Magnetic moments of Sr2Cu2CoO5 (C2)

The starting structure is that of Sr2Cu3O5 (Immm), with the Cu on one of its sites replaced by Co.

Method
VASP relaxed the atoms and the lattice in PBE+U, with PBE PAW potentials (O, Co, Cu, Sr_sv), a 520 eV cutoff, Gaussian smearing of 0.05 eV, U = 3.32 eV on Co d and 7×7×7 k-points along the computed cell's own vectors. r2SCAN was run once at that geometry, with no U, from the same starting spins. The spins are collinear and spin–orbit coupling is left out, so no moment has an orbital part. An atom's moment is the part within a sphere round it, so the atoms' moments needn't add up to the cell's. In a test, such moments on V to Ni lay typically 0.2 to 0.4 μB from measured ordered moments. In a test, a search of spin orders like the one below ended with antiparallel spins for three in four known antiferromagnets, and with parallel ones for seven in eight ferromagnets.

Computing times, on virtual CPUs of a shared server
Method | k-points | Work | Runs | Total CPU time
PBE+U (VASP) | 7×7×7 | 1 cell of 10 atoms, relaxed | 16 | 13 h
r2SCAN (VASP) | 7×7×7 | 1 cell of 10 atoms, fixed geometry | 1 | 2.6 h
A total includes any relaxation, mostly from another method's geometry, and further runs for band edges, spin states, other properties or references, whose cells and meshes can differ.

The relaxed crystal lies within 0.1 Å of the higher symmetry Imm2. In a test of crystals so near a higher symmetry, about one in twenty had stopped over 1 meV per atom short of its minimum. In a metal, r2SCAN tends to overstate moments. The PBE+U formation energy is against the pure elements, each relaxed by the same method but with no U on Co. It includes the fitted corrections of Wang et al. (2021) that the Materials Project uses: −0.687 eV for each O and −1.638 eV for each Co. In a test on known compounds, such values lay typically 0.05 eV per atom from measured enthalpies, and over 0.18 in one case of ten. It doesn't show whether the crystal is stable against other compounds.

Structure
The crystal is monoclinic (C2). Its 10-atom cell in extended XYZ format, in Å:
10
Lattice="-3.4727 0 0 0 3.9762 -0.0157 1.7364 -1.952 -9.3464" pbc="T T T"
O -1.668 1.978 -7.446
O 0.068 0.017 -1.937
O -3.443 1.974 -0.018
O 0.065 1.994 -4.061
O -1.671 0.001 -5.321
Co -3.431 3.962 -0.026
Cu -0.151 0.006 -3.961
Cu -1.887 1.989 -5.421
Sr -1.716 2.014 -2.037
Sr 0.02 -0.019 -7.345

Spin moments in μB, in the same order of atoms:
PBE+U: 0.05 0.05 0.07 0.04 0.04 2.48 0.07 0.07 0.00 0.00
r2SCAN: 0.10 0.10 0.10 0.21 0.21 2.15 0.48 0.48 0.00 0.00

Results
Property | Method and value
Net spin moment of the 10-atom cell | PBE+U gives 2.94 μB, r2SCAN gives 3.86 μB
Formation energy | PBE+U gives −1.832 eV/atom
Volume | PBE+U gives 12.92 Å³ per atom

In PBE+U the state given has parallel spins, and no gap or one of under 0.1 eV. Its spins started with sizes of 4 μB on Co and 1 μB on Cu. The crystal was first relaxed from a start with parallel spins, and two other patterns of signs were then tried at that geometry. The first state was taken further. The nearest other had antiparallel spins that cancel, and lay 2 meV per atom of Co above it. So small a difference leaves the true order open. While the symmetry was kept, the lowest of these states had partly filled d levels and no gap. So it was relaxed again with no symmetry, which lets the d orbitals fill otherwise. That lowered it by 11 meV per atom, and gave the structure and values here. The orders weren't compared again. Any distortions of under 0.02 Å were then averaged out. The crystal started in the space group Immm and ended in C2. That change may belong to this one state at 0 K, and need not be seen in a sample. r2SCAN reached another spin state than PBE+U did.